Relaxed structures: Cu3Al

In Cu3Al, every Al atom was replaced by Ni or In. Each began in the structure of Cu3Al, and the atoms and the lattice relaxed within its symmetry.

Cu3In (P63/mmc), relaxed in r2SCAN:
{"group": "P6_3/mmc", "cell": {"a": 5.447, "c": 4.308}, "sites": [["Cu", "6h", 0.1562, 0.3125, 0.75], ["In", "2c", "1/3", "2/3", 0.25]]}

Cu3In (P63/mmc), relaxed in PBEsol:
{"group": "P6_3/mmc", "cell": {"a": 5.418, "c": 4.287}, "sites": [["Cu", "6h", 0.1566, 0.3132, 0.75], ["In", "2c", "1/3", "2/3", 0.25]]}
